Relaxed structures: MnZn

Biaxial strain was applied to MnZn in the (001) plane. Positive strain is tensile. The atoms and the rest of the lattice relaxed, so that the only stress is the imposed one.

MnZn (Pm-3m), -1.2% biaxial strain in the (001) plane, spin-polarized, relaxed in PBE (VASP):
{"group": "P4/mmm", "cell": {"a": 2.989, "c": 3.1}, "sites": [["Mn", "1a", 0, 0, 0], ["Zn", "1d", 0.5, 0.5, 0.5]]}

MnZn (Pm-3m), -2.4% biaxial strain in the (001) plane, spin-polarized, relaxed in PBE (VASP):
{"group": "P4/mmm", "cell": {"a": 2.953, "c": 3.18}, "sites": [["Mn", "1a", 0, 0, 0], ["Zn", "1d", 0.5, 0.5, 0.5]]}

MnZn (Pm-3m), -3.6% biaxial strain in the (001) plane, spin-polarized, relaxed in PBE (VASP):
{"group": "P4/mmm", "cell": {"a": 2.917, "c": 3.258}, "sites": [["Mn", "1a", 0, 0, 0], ["Zn", "1d", 0.5, 0.5, 0.5]]}

MnZn (Pm-3m), -3.6% biaxial strain in the (001) plane, other dimensions held, spin-polarized, relaxed in PBE (VASP):
{"group": "P4/mmm", "cell": {"a": 2.917, "c": 3.025}, "sites": [["Mn", "1a", 0, 0, 0], ["Zn", "1d", 0.5, 0.5, 0.5]]}
